Computed properties of Zn2Ge (Fm-3m)

This crystal was modelled from Mg2Ge (Fm-3m) by replacing Mg by Zn.

We optimised the atoms and lattice with plane-wave r2SCAN in our DFT code, keeping the symmetry. For comparison we relaxed it with PBEsol (our DFT code), the machine-learned potential PET-OMat-S and revTPSS (VASP).

Computing times, on virtual CPUs of a shared Intel Xeon (Granite Rapids) server
Method | k-points | One run
r2SCAN (our DFT code) | 11×11×11 | 8 s on 1 CPU
r2SCAN (GPAW) | 11×11×11 | not given
PBEsol (our DFT code) | 11×11×11 | 3.6 s on 1 CPU
revTPSS (VASP) | 11×11×11 | not given
PET-OMat-S | n/a | under 1 s on 1 CPU
One run is the wall time to compute the 3-atom cell from scratch, at fixed geometry with those k-points, plus any analysis of its bands, orbitals and charges, which differs between methods.

A machine-learned potential finds that this structure, once disturbed, distorts and gains at least 10 meV per atom. The Fermi velocity is from interpolated bands, which at times puts it 10 to 20% too low. The density of states is a broadened average over interpolated bands, and can be 20% or more from the value at the Fermi level itself.

{"space_group": "Fm-3m (No. 225)", "abc_angstrom": [5.962, 5.962, 5.962], "angles": [90, 90, 90], "sites": [["Zn", "8c", 0.25, 0.25, 0.25], ["Ge", "4a", 0, 0, 0]]}

Property | r2SCAN | PBEsol | PET-OMat-S | revTPSS
Formation energy (eV/atom) | 0.082 | 0.094 | 0.079 | 0.120
Volume per atom (Å³) | 17.66 | 17.47 | 18.46 | 16.57
Bulk modulus (GPa) | 74 | 72 | n/a | n/a
Density of states at E_F (states/eV per atom) | 0.18 | 0.21 | n/a | 0.20
Shear modulus (GPa) | 22 | 15 | n/a | n/a
Debye temperature from elasticity (K) | 237 | 198 | n/a | n/a
Highest phonon at Γ (cm⁻¹) | n/a | 167 | 134 | n/a
Mean Fermi velocity (10⁵ m/s) | 10.4 | 10.3 | n/a | 10.1

It has no band gap in r2SCAN, and the states at the Fermi level are mainly Zn s and Zn p.

At 0 K, PBEsol finds no imaginary vibration at the zone centre, though PET-OMat-S finds almost no stiffness against one strain. In r2SCAN it is unstable against its elements.